Relaxed structures: Cd2STe

Films of Cd2STe with (010) faces were cut to different thicknesses. Each has the bulk's composition, and bare surfaces. Indices refer to the conventional cell of the ordered crystal (Pmc21). The in-plane lattice was held at the bulk's, and all atoms relaxed.

Cd2STe (Pmc21), relaxed in HSE06:
{"group": "Pmc2_1", "cell": {"a": 4.402, "b": 7.61, "c": 7.187}, "sites": [["Cd", "2a", 0, 0.354, 0.9782], ["Cd", "2b", 0.5, 0.1874, 0.5197], ["S", "2a", 0, 0.3383, 0.6224], ["Te", "2b", 0.5, 0.1714, 0.1257]]}

Cd2STe (Pmc21), relaxed in r2SCAN+D3(BJ):
{"group": "Pmc2_1", "cell": {"a": 4.38, "b": 7.537, "c": 7.148}, "sites": [["Cd", "2a", 0, 0.355, 0.9768], ["Cd", "2b", 0.5, 0.1865, 0.5206], ["S", "2a", 0, 0.3368, 0.622], ["Te", "2b", 0.5, 0.1732, 0.1265]]}

The (010) surface of Cd2STe (Pmc21), 7.5 Å film, relaxed in HSE06:
8
Lattice="7.1868 0 0 0 4.4024 0 0 0 17.9324" pbc="T T F"
Te 0.911 2.201 6.162
Cd 3.436 2.201 7.201
Cd 0.037 0 7.641
S 4.572 0 7.838
S 0.978 0 10.095
Cd 3.63 0 10.291
Cd 7.029 2.201 10.732
Te 4.504 2.201 11.771

The (010) surface of Cd2STe (Pmc21), 7.5 Å film, relaxed in PBEsol:
8
Lattice="7.1137 0 0 0 4.3558 0 0 0 17.9324" pbc="T T F"
Te 0.888 2.178 6.199
Cd 3.385 2.178 7.255
Cd 0.048 0 7.69
S 4.542 0 7.831
S 0.985 0 10.101
Cd 3.605 0 10.242
Cd 6.942 2.178 10.677
Te 4.445 2.178 11.734

The (010) surface of Cd2STe (Pmc21), 7.5 Å film, relaxed in r2SCAN:
8
Lattice="7.1836 0 0 0 4.4041 0 0 0 17.9324" pbc="T T F"
Te 0.907 2.202 6.173
Cd 3.423 2.202 7.236
Cd 0.042 0 7.656
S 4.578 0 7.833
S 0.987 0 10.1
Cd 3.634 0 10.277
Cd 7.015 2.202 10.697
Te 4.498 2.202 11.76

The (010) surface of Cd2STe (Pmc21), 15.0 Å film, relaxed in HSE06:
16
Lattice="7.1868 0 0 0 4.4024 0 0 0 25.4458" pbc="T T F"
Te 0.812 2.201 6.142
Cd 3.365 2.201 7.085
S 4.508 0 7.729
Cd 7.173 0 7.663
S 0.944 0 10.083
Cd 3.506 0 10.117
Cd 0.214 2.201 11.219
Te 4.574 2.201 11.479
Te 0.98 2.201 13.966
Cd 3.808 2.201 14.226
Cd 7.1 0 15.329
S 4.537 0 15.363
S 0.915 0 17.716
Cd 3.579 0 17.783
Cd 6.959 2.201 18.361
Te 4.406 2.201 19.303

The (010) surface of Cd2STe (Pmc21), 15.0 Å film, relaxed in PBEsol:
16
Lattice="7.1137 0 0 0 4.3558 0 0 0 25.4458" pbc="T T F"
Te 0.794 2.178 6.216
Cd 3.312 2.178 7.199
Cd 7.101 0 7.737
S 4.477 0 7.783
S 0.936 0 10.12
Cd 3.471 0 10.138
Cd 0.217 2.178 11.239
Te 4.532 2.178 11.492
Te 0.975 2.178 13.954
Cd 3.774 2.178 14.207
S 4.493 0 15.326
Cd 7.028 0 15.308
S 0.92 0 17.663
Cd 3.544 0 17.708
Cd 6.868 2.178 18.246
Te 4.351 2.178 19.23

The (010) surface of Cd2STe (Pmc21), 15.0 Å film, relaxed in r2SCAN:
16
Lattice="7.1836 0 0 0 4.4041 0 0 0 25.4458" pbc="T T F"
Te 0.803 2.202 6.163
Cd 3.347 2.202 7.133
S 4.51 0 7.737
Cd 7.165 0 7.684
S 0.948 0 10.094
Cd 3.508 0 10.119
Cd 0.224 2.202 11.223
Te 4.58 2.202 11.477
Te 0.988 2.202 13.969
Cd 3.816 2.202 14.222
Cd 7.1 0 15.326
S 4.539 0 15.352
S 0.918 0 17.709
Cd 3.573 0 17.762
Cd 6.939 2.202 18.313
Te 4.395 2.202 19.283

The (010) surface of Cd2STe (Pmc21), 22.5 Å film, relaxed in HSE06:
24
Lattice="7.1868 0 0 0 4.4024 0 0 0 32.9592" pbc="T T F"
Te 0.785 2.201 6.102
Cd 3.342 2.201 7.029
Cd 7.15 0 7.625
S 4.485 0 7.67
S 0.92 0 10.045
Cd 3.48 0 10.054
Cd 0.204 2.201 11.195
Te 4.557 2.201 11.407
Te 0.945 2.201 13.945
Cd 3.769 2.201 14.134
S 4.519 0 15.271
Cd 7.081 0 15.343
Cd 3.488 0 17.616
S 0.926 0 17.688
Cd 0.176 2.201 18.825
Te 4.538 2.201 19.014
Te 0.964 2.201 21.552
Cd 3.798 2.201 21.764
S 4.513 0 22.914
Cd 7.073 0 22.905
S 0.892 0 25.289
Cd 3.557 0 25.334
Cd 6.936 2.201 25.93
Te 4.378 2.201 26.858

The (010) surface of Cd2STe (Pmc21), 22.5 Å film, relaxed in PBEsol:
24
Lattice="7.1137 0 0 0 4.3558 0 0 0 32.9592" pbc="T T F"
Te 0.767 2.178 6.221
Cd 3.29 2.178 7.19
Cd 7.081 0 7.746
S 4.456 0 7.769
S 0.913 0 10.128
Cd 3.447 0 10.121
Cd 0.207 2.178 11.259
Te 4.516 2.178 11.467
Te 0.936 2.178 13.979
Cd 3.732 2.178 14.164
S 4.471 0 15.283
Cd 7.003 0 15.36
Cd 3.446 0 17.599
S 0.914 0 17.677
Cd 0.175 2.178 18.795
Te 4.493 2.178 18.98
Te 0.959 2.178 21.492
Cd 3.764 2.178 21.7
S 4.47 0 22.831
Cd 7.004 0 22.839
S 0.899 0 25.191
Cd 3.524 0 25.213
Cd 6.847 2.178 25.769
Te 4.324 2.178 26.738

The (010) surface of Cd2STe (Pmc21), 22.5 Å film, relaxed in r2SCAN:
24
Lattice="7.1836 0 0 0 4.4041 0 0 0 32.9592" pbc="T T F"
Te 0.776 2.202 6.134
Cd 3.326 2.202 7.087
S 4.487 0 7.688
Cd 7.144 0 7.658
S 0.923 0 10.069
Cd 3.48 0 10.067
Cd 0.214 2.202 11.212
Te 4.561 2.202 11.415
Te 0.947 2.202 13.962
Cd 3.772 2.202 14.139
S 4.516 0 15.268
Cd 7.072 0 15.351
Cd 3.481 0 17.608
S 0.924 0 17.691
Cd 0.18 2.202 18.82
Te 4.539 2.202 18.997
Te 0.97 2.202 21.544
Cd 3.806 2.202 21.747
S 4.515 0 22.89
Cd 7.072 0 22.892
S 0.896 0 25.272
Cd 3.552 0 25.301
Cd 6.918 2.202 25.872
Te 4.368 2.202 26.826

The (010) surface of Cd2STe (Pmc21), 22.5 Å film, relaxed in r2SCAN+D3(BJ):
24
Lattice="7.1481 0 0 0 4.3797 0 0 0 32.9592" pbc="T T F"
Te 0.763 2.19 6.173
Cd 3.3 2.19 7.14
S 4.465 0 7.737
Cd 7.105 0 7.706
S 0.919 0 10.103
Cd 3.465 0 10.107
Cd 0.216 2.19 11.241
Te 4.544 2.19 11.45
Te 0.947 2.19 13.974
Cd 3.757 2.19 14.157
S 4.496 0 15.278
Cd 7.038 0 15.354
Cd 3.464 0 17.605
S 0.922 0 17.681
Cd 0.183 2.19 18.802
Te 4.521 2.19 18.985
Te 0.97 2.19 21.509
Cd 3.79 2.19 21.718
S 4.493 0 22.856
Cd 7.039 0 22.852
S 0.891 0 25.222
Cd 3.531 0 25.253
Cd 6.875 2.19 25.819
Te 4.337 2.19 26.786
